Relaxed structures: SrNiOTe

Hydrostatic pressure was applied to SrNiOTe. The atoms and the lattice relaxed at each pressure.

SrNiOTe (Cmcm), at 2 GPa, relaxed in PBEsol:
{"group": "Cmcm", "cell": {"a": 4.383, "b": 18.798, "c": 3.846}, "sites": [["Ni", "4c", 0, 0.0574, 0.75], ["O", "4c", 0, 0.0439, 0.25], ["Sr", "4c", 0, 0.3879, 0.75], ["Te", "4c", 0, 0.1899, 0.75]]}

SrNiOTe (Cmcm), at 4 GPa, relaxed in PBEsol:
{"group": "Cmcm", "cell": {"a": 4.324, "b": 18.526, "c": 3.836}, "sites": [["Ni", "4c", 0, 0.058, 0.75], ["O", "4c", 0, 0.0444, 0.25], ["Sr", "4c", 0, 0.3871, 0.75], ["Te", "4c", 0, 0.192, 0.75]]}

SrNiOTe (Cmcm), at 6 GPa, relaxed in PBEsol:
{"group": "Cmcm", "cell": {"a": 4.277, "b": 18.337, "c": 3.818}, "sites": [["Ni", "4c", 0, 0.0585, 0.75], ["O", "4c", 0, 0.0448, 0.25], ["Sr", "4c", 0, 0.3866, 0.75], ["Te", "4c", 0, 0.1934, 0.75]]}
